Computed properties of FePdPb4 (I422)

The starting structure is that of RhPb2 (I4/mcm), with Rh replaced by equal parts of Fe and Pd in one ordered arrangement.

How was it computed?
Structure relaxed by PBEsol in a DFT program. Also run on that structure: r2SCAN. Relaxed separately: the machine-learned potential PET-OMat-S.

Computing times, on virtual CPUs of a shared Intel Xeon (Granite Rapids) server
Method | k-points | One run
PBEsol | 8×8×8 | 38 s on 8 CPUs
r2SCAN | 8×8×8 | 3.4 min on 2 CPUs
PET-OMat-S | n/a | under 1 s on 1 CPU
One run is the wall time to compute the 6-atom cell from scratch, at fixed geometry with those k-points, plus any analysis of its bands, orbitals and charges, which differs between methods.

The density of states is a broadened average over interpolated bands, and can be 20% or more from the value at the Fermi level itself. Bulk FePdPb4 was computed with parallel spins. At its relaxed geometry under PBEsol, the lower of two antiparallel starts ends about 20 meV per magnetic atom higher, and no other order was tried.

Where are the atoms?
The crystal is tetragonal (I422). Its primitive cell in extended XYZ format, in Å:
6
Lattice="-3.4159 3.4159 2.8644 3.4159 -3.4159 2.8644 3.4159 3.4159 -2.8644" pbc="T T T"
Fe 0 0 2.864
Pd 0 0 0
Pb 2.289 1.127 1.432
Pb -1.127 2.289 1.432
Pb 4.543 -1.127 1.432
Pb 1.127 4.543 1.432

What is known of its stability?
At 0 K, PBEsol finds no imaginary vibration at the zone centre. In PBEsol it is unstable against its elements.

What does the calculation predict?
Formation energy (eV/atom): PBEsol gives 0.069, PET-OMat-S gives 0.089
Bulk modulus (GPa): PET-OMat-S gives 42
Density of states within 0.4 eV of E_F (states/eV per atom): PBEsol gives 0.76, r2SCAN gives 0.63

The force field EAM disagrees on the bulk modulus, giving 64 GPa.